Mg2LaNi6Cu3 (P63/mmc)

The starting structure is that of Mg2LaCu9 (P63/mmc), with the Cu on one of its sites replaced by Ni.

VASP relaxed the atoms and the lattice in PBE, with PBE PAW potentials (Mg, Ni_pv, Cu, La), a 520 eV cutoff, Gaussian smearing of 0.1 eV and 6×6×2 k-points along the computed cell's own vectors. The spins are collinear and spin–orbit coupling is left out, so no moment has an orbital part. An atom's moment is the part within a sphere round it, so the atoms' moments needn't add up to the cell's.

Computing times, on virtual CPUs of a shared server
Method | k-points | Work | Runs | Total CPU time
PBE (VASP) | 6×6×2 | 1 cell of 24 atoms, relaxed | 4 | 17 h
A total includes any relaxation, mostly from another method's geometry, and further runs for band edges, spin states, other properties or references, whose cells and meshes can differ.

The PBE formation energy is against the pure elements, each relaxed by the same method, and has no fitted corrections. In a test on known compounds, such values lay typically 0.05 eV per atom from measured enthalpies, and over 0.18 in one case of ten. It doesn't show whether the crystal is stable against other compounds.

Net spin moment of the 24-atom cell: PBE gives 0.00 μB
Formation energy: PBE gives −0.222 eV/atom
Volume: PBE gives 14.12 Å³ per atom

In PBE the state given has no atom with a moment of 0.1 μB or more, and no gap or one of under 0.1 eV. Its spins started with sizes of 1.5 μB on Ni. The crystal was first relaxed from a start with parallel spins, and two other patterns of signs were then tried at that geometry. Both ended with much the same moments as the first. An order that wasn't tried may lie lower. The relaxation kept the symmetry of the atoms and their starting spins. Any distortions of under 0.02 Å were then averaged out.

The crystal is hexagonal (P63/mmc). Its 24-atom cell in fractional coordinates:
a, b, c = 4.983, 4.983, 15.765 Å; α, β, γ = 90°, 90°, 120°
Mg 0.6667 0.3333 0.0335
Mg 0.3333 0.6667 0.5335
Mg 0.3333 0.6667 0.9665
Mg 0.6667 0.3333 0.4665
Ni 0.3384 0.1692 0.6213
Ni 0.1692 0.3384 0.1213
Ni 0.1692 0.8308 0.1213
Ni 0.8308 0.1692 0.6213
Ni 0.8308 0.6616 0.6213
Ni 0.6616 0.8308 0.3787
Ni 0.1692 0.3384 0.3787
Ni 0.6616 0.8308 0.1213
Ni 0.1692 0.8308 0.3787
Ni 0.8308 0.1692 0.8787
Ni 0.3384 0.1692 0.8787
Ni 0.8308 0.6616 0.8787
Cu 0 0 0.5
Cu 0 0 0
Cu 0 0 0.75
Cu 0 0 0.25
Cu 0.6667 0.3333 0.75
Cu 0.3333 0.6667 0.25
La 0.6667 0.3333 0.25
La 0.3333 0.6667 0.75

Spin moments in μB, in the same order of atoms:
PBE: 0.00 0.00 0.00 0.00 0.00 0.00 0.00 0.00 0.00 0.00 0.00 0.00 0.00 0.00 0.00 0.00 0.00 0.00 0.00 0.00 0.00 0.00 0.00 0.00